Triclinic Ag3AuO6 from first principles

This crystal was built from Ag2O3 (Fdd2) by replacing 25% of the Ag by Au in an ordered pattern.

Method
HSE06: hybrid DFT (VASP), gave the structure
r2SCAN: meta-GGA DFT (VASP), relaxed for itself
SevenNet-l3i5: machine-learned potential, relaxed for itself

Computing times, on virtual CPUs of a shared Intel Xeon server
Method | k-points | One run
HSE06 (VASP) | 3×3×3 | 6.4 min on 12 CPUs
r2SCAN (VASP) | 7×7×7 | 3.8 min on 6 CPUs
SevenNet-l3i5 | n/a | under 1 s on 1 CPU
One run is the wall time to compute the 10-atom cell from scratch, at fixed geometry with those k-points, plus any analysis of its bands, orbitals and charges, which differs between methods. Semilocal runs correct the energies, forces and stresses of HSE06 (VASP) for a coarse k-mesh, and a single run's time leaves them out.

The HSE06 k-mesh is coarse, which can put its gap about 0.1 eV off.

Structure
The crystal is triclinic, P1 (No. 1), with a = 3.843 Å, b = 5.544 Å, c = 6.670 Å, α = 84.1°, β = 73.4°, γ = 70.7°. Its sites are O (0.068, 0.001, 0.992), (0.807, 0.505, 0.503), (0.777, 0.037, 0.662), (0.492, 0.962, 0.334), (0.568, 0.459, 0.165), (0.193, 0.535, 0.839); Au (0.671, 0.236, 0.410); Ag (0.316, 0.768, 0.594), (0.658, 0.265, 0.907), (0.842, 0.731, 0.092). Ag has 4 O at 1.94 to 2.07 Å; Au has 4 O at 1.94 to 2.02 Å.

Properties
Property | HSE06 | r2SCAN | SevenNet-l3i5
Band gap (eV) | 1.86 | 0.65 | n/a
Formation energy (eV/atom) | 0.181 | −0.120 | 0.029
Volume per atom (Å³) | 12.85 | 12.72 | 13.58
Bulk modulus (GPa) | n/a | n/a | 63
Harmonic-mean electron mass (m_e) | n/a | 0.889 | n/a
Harmonic-mean hole mass (m_e) | n/a | 2.75 | n/a

In HSE06 the gap is indirect.

Stability
At 0 K, SevenNet-l3i5 finds no imaginary vibration at the zone centre. In HSE06 it is unstable against its elements.